Sr3CaO (Pm-3m)

Sr3CaO was built from Sr3MgO (Pm-3m) by replacing Mg by Ca.

How was it computed?
r2SCAN: meta-GGA DFT (VASP), gave the structure
HSE06: hybrid DFT (VASP), at the r2SCAN geometry
PBEsol: plane-wave DFT (VASP), relaxed for itself

Computing times, on virtual CPUs of a shared Intel Xeon server
Method | k-points | One run
r2SCAN (VASP) | 7×7×7 | 3.2 min on 1 CPU
PBEsol (VASP) | 7×7×7 | 33 s on 1 CPU
r2SCAN+SOC (VASP) | 7×7×7 | 4.9 min on 4 CPUs
r2SCAN+rVV10 (VASP) | 7×7×7 | 5.5 min on 2 CPUs
HSE06 (VASP) | 6×6×6 | 3.5 min on 12 CPUs
One run is the wall time to compute the 5-atom cell from scratch, at fixed geometry with those k-points, plus any analysis of its bands, orbitals and charges, which differs between methods. HSE06 (VASP) takes its exact exchange from every second k-point along each axis.

A machine-learned potential finds that this structure, once disturbed, distorts and gains at least 77 meV per atom. HSE06 tends to make a metal's bands too wide and its moments too large, so a GGA is often nearer to measurement. The density of states is a broadened average over interpolated bands, and can be 20% or more from the value at the Fermi level itself.

What does the calculation predict?
Formation energy (eV/atom): r2SCAN gives −1.006, PBEsol gives −0.961
Volume per atom (Å³): r2SCAN gives 33.76, PBEsol gives 32.20
Bulk modulus (GPa): r2SCAN gives 27, PBEsol gives 28
Density of states at E_F (states/eV per atom): r2SCAN gives 0.51, HSE06 gives 0.36, PBEsol gives 0.60
Shear modulus (GPa): r2SCAN gives 12, PBEsol gives 12
Highest phonon at Γ (cm⁻¹): PBEsol gives 181

It has no band gap in r2SCAN, and the states at the Fermi level are mainly Sr d and Ca d. It has none in HSE06 either.

What is known of its stability?
At 0 K, PBEsol finds it unstable, with imaginary vibration at the zone centre (down to 83i cm⁻¹).

Where are the atoms?
The crystal is cubic (Pm-3m). Its primitive cell in JSON:
{"lattice_angstrom": [[5.5265, 0.0, 0.0], [0.0, 5.5265, 0.0], [0.0, 0.0, 5.5265]], "species": ["O", "Ca", "Sr", "Sr", "Sr"], "fractional": [[0.5, 0.5, 0.5], [0.0, 0.0, 0.0], [0.0, 0.5, 0.5], [0.5, 0.0, 0.5], [0.5, 0.5, 0.0]]}